Relaxed structures: In5GaP4Sb2

In In5GaP4Sb2, every Ga atom was replaced by B or Al. Each began in the structure of In5GaP4Sb2, and the atoms and the lattice relaxed within its symmetry.

In5BP4Sb2 (Cm), unstable to distortion according to a learned potential, relaxed in PBEsol (VASP):
{"group": "Cm", "cell": {"a": 15.585, "b": 4.073, "c": 9.912, "beta": 105.74}, "sites": [["B", "2a", 0.2267, 0.5, 0.9241], ["In", "2a", 0.0671, 0, 0.6481], ["In", "2a", 0.1232, 0, 0.226], ["In", "2a", 0.28, 0.5, 0.5664], ["In", "2a", 0.3661, 0, 0.2475], ["In", "2a", 0.4303, 0, 0.891], ["P", "2a", 0.1699, 0.5, 0.7206], ["P", "2a", 0.2664, 0, 0.4128], ["P", "2a", 0.2901, 0, 0.9815], ["P", "2a", 0.4304, 0.5, 0.741], ["Sb", "2a", 0.1142, 0.5, 0.0366], ["Sb", "2a", 0.4876, 0.5, 0.3523]]}

AlIn5P4Sb2 (Cm), relaxed in PBEsol (VASP):
{"group": "Cm", "cell": {"a": 15.82, "b": 4.235, "c": 10.138, "beta": 105.97}, "sites": [["Al", "2a", 0.2325, 0.5, 0.928], ["In", "2a", 0.0613, 0, 0.6386], ["In", "2a", 0.1186, 0, 0.2316], ["In", "2a", 0.2787, 0.5, 0.5564], ["In", "2a", 0.3717, 0, 0.2616], ["In", "2a", 0.4364, 0, 0.8847], ["P", "2a", 0.1598, 0.5, 0.6906], ["P", "2a", 0.2647, 0, 0.4106], ["P", "2a", 0.3097, 0, 0.9976], ["P", "2a", 0.4277, 0.5, 0.7385], ["Sb", "2a", 0.1073, 0.5, 0.0558], ["Sb", "2a", 0.4835, 0.5, 0.354]]}
